Relaxed structures: TiB2

Superlattices of TiB2 and ScB2 were built with (0001) interfaces. Each has n planes of Ti and then n of Sc, and n was varied. Each stands free: its atoms and lattice relaxed, so the two kinds of layer share one in-plane lattice. The two pure crystals are given unstrained, in the same structure.

TiB2 (P6/mmm), relaxed in LDA (SIESTA):
{"group": "P6/mmm", "cell": {"a": 3.007, "c": 3.164}, "sites": [["B", "2d", "1/3", "2/3", 0.5], ["Ti", "1a", 0, 0, 0]]}

ScTiB4 (P6/mmm), 1 + 1 superlattice, relaxed in r2SCAN (our DFT code):
{"group": "P6/mmm", "cell": {"a": 3.073, "c": 6.778}, "sites": [["B", "4h", "1/3", "2/3", 0.264], ["Sc", "1a", 0, 0, 0], ["Ti", "1b", 0, 0, 0.5]]}

ScTiB4 (P6/mmm), 1 + 1 superlattice, relaxed in PBEsol (our DFT code):
{"group": "P6/mmm", "cell": {"a": 3.061, "c": 6.697}, "sites": [["B", "4h", "1/3", "2/3", 0.264], ["Sc", "1a", 0, 0, 0], ["Ti", "1b", 0, 0, 0.5]]}

ScTiB4 (P6/mmm), 1 + 1 superlattice, relaxed in AM05 (VASP):
{"group": "P6/mmm", "cell": {"a": 3.063, "c": 6.691}, "sites": [["B", "4h", "1/3", "2/3", 0.2642], ["Sc", "1a", 0, 0, 0], ["Ti", "1b", 0, 0, 0.5]]}

ScTiB4 (P6/mmm), 1 + 1 superlattice, relaxed in TM (VASP):
{"group": "P6/mmm", "cell": {"a": 3.067, "c": 6.726}, "sites": [["B", "4h", "1/3", "2/3", 0.2641], ["Sc", "1a", 0, 0, 0], ["Ti", "1b", 0, 0, 0.5]]}

ScTiB4 (P6/mmm), 1 + 1 superlattice, relaxed in r2SCAN+D3(BJ)-ATM (our DFT code):
{"group": "P6/mmm", "cell": {"a": 3.065, "c": 6.754}, "sites": [["B", "4h", "1/3", "2/3", 0.2639], ["Sc", "1a", 0, 0, 0], ["Ti", "1b", 0, 0, 0.5]]}

ScTiB4 (P6/mmm), 1 + 1 superlattice, relaxed in LDA (SIESTA):
{"group": "P6/mmm", "cell": {"a": 3.049, "c": 6.628}, "sites": [["B", "4h", "1/3", "2/3", 0.2629], ["Sc", "1a", 0, 0, 0], ["Ti", "1b", 0, 0, 0.5]]}

ScTiB4 (P6/mmm), 2 + 2 superlattice, relaxed in r2SCAN (our DFT code):
{"group": "P6/mmm", "cell": {"a": 3.076, "c": 13.534}, "sites": [["B", "2c", "1/3", "2/3", 0], ["B", "2d", "1/3", "2/3", 0.5], ["B", "4h", "1/3", "2/3", 0.2633], ["Sc", "2e", 0, 0, 0.1309], ["Ti", "2e", 0, 0, 0.3825]]}

ScTiB4 (P6/mmm), 2 + 2 superlattice, relaxed in PBEsol (our DFT code):
{"group": "P6/mmm", "cell": {"a": 3.064, "c": 13.378}, "sites": [["B", "2c", "1/3", "2/3", 0], ["B", "2d", "1/3", "2/3", 0.5], ["B", "4h", "1/3", "2/3", 0.2634], ["Sc", "2e", 0, 0, 0.131], ["Ti", "2e", 0, 0, 0.3823]]}

ScTiB4 (P6/mmm), 2 + 2 superlattice, relaxed in TM (VASP):
{"group": "P6/mmm", "cell": {"a": 3.07, "c": 13.438}, "sites": [["B", "2c", "1/3", "2/3", 0], ["B", "2d", "1/3", "2/3", 0.5], ["B", "4h", "1/3", "2/3", 0.2635], ["Sc", "2e", 0, 0, 0.1311], ["Ti", "2e", 0, 0, 0.3824]]}

ScTiB4 (P6/mmm), 2 + 2 superlattice, relaxed in r2SCAN+D3(BJ)-ATM (our DFT code):
{"group": "P6/mmm", "cell": {"a": 3.068, "c": 13.485}, "sites": [["B", "2c", "1/3", "2/3", 0], ["B", "2d", "1/3", "2/3", 0.5], ["B", "4h", "1/3", "2/3", 0.2633], ["Sc", "2e", 0, 0, 0.131], ["Ti", "2e", 0, 0, 0.3825]]}

ScB2 (P6/mmm), relaxed in AM05 (VASP):
{"group": "P6/mmm", "cell": {"a": 3.128, "c": 3.483}, "sites": [["B", "2d", "1/3", "2/3", 0.5], ["Sc", "1a", 0, 0, 0]]}
